Computed properties of Li2SnGeS4 (Cm)

The starting structure is a calculated one from the Open Quantum Materials Database.

The geometry is from HSE06 (our DFT code, 420 eV cutoff) under symmetry constraints. Single-point runs followed with mBJ (VASP). Values from r2SCAN (our DFT code) and the machine-learned potential SevenNet-l3i5 follow a separate relaxation.

Computing times, on virtual CPUs of a shared AMD EPYC server
Method | k-points | One run
HSE06 (our DFT code) | 3×3×3 | 49 s on 1 CPU
r2SCAN (our DFT code) | 5×5×5 | 54 s on 1 CPU
mBJ (VASP) | 5×5×5 | not given
DSH (VASP) | 3×3×3 | not given
SevenNet-l3i5 | n/a | under 1 s on 1 CPU
One run is the wall time to compute the 8-atom cell from scratch, at fixed geometry with those k-points, plus any analysis of its bands, orbitals and charges, which differs between methods. One run of DSH (VASP) leaves out the run for its permittivity. Semilocal runs correct the energies, forces and stresses of HSE06 (our DFT code) for a coarse k-mesh, and a single run's time leaves them out.

The formation energy's elemental references include the S8 molecule. The HSE06 k-mesh is coarse, which can put its gap about 0.05 eV off.

The crystal is monoclinic (Cm). Its primitive cell in fractional coordinates:
a, b, c = 6.19, 6.19, 5.951 Å; α, β, γ = 115.79°, 115.79°, 95.6°
Li 0.7551 0.2478 0.0018
Li 0.2478 0.7551 0.0018
S 0.1488 0.1488 0.059
S 0.469 0.469 0.8357
S 0.8496 0.4542 0.5127
S 0.4542 0.8496 0.5127
Ge 0.4858 0.4858 0.4758
Sn 0.0552 0.0552 0.5373

Li has 4 S at 2.47 to 2.49 Å; Sn has 4 S at 2.66 to 2.92 Å; Ge has 4 S at 2.20 to 2.24 Å.

Property | Method and value
Band gap (eV) | HSE06 gives 2.68, r2SCAN gives 2.24, mBJ gives 2.53
Formation energy (eV/atom) | HSE06 gives −0.844, r2SCAN gives −0.899, SevenNet-l3i5 gives −0.776
Volume per atom (Å³) | HSE06 gives 21.61, r2SCAN gives 21.68, SevenNet-l3i5 gives 22.38
Bulk modulus (GPa) | SevenNet-l3i5 gives 24
Harmonic-mean electron mass (m_e) | r2SCAN gives 0.512, mBJ gives 0.630
Harmonic-mean hole mass (m_e) | mBJ gives 0.79
Shear modulus (GPa) | SevenNet-l3i5 gives 13

In HSE06 the gap is indirect.

At 0 K, HSE06 finds no imaginary vibration at the zone centre.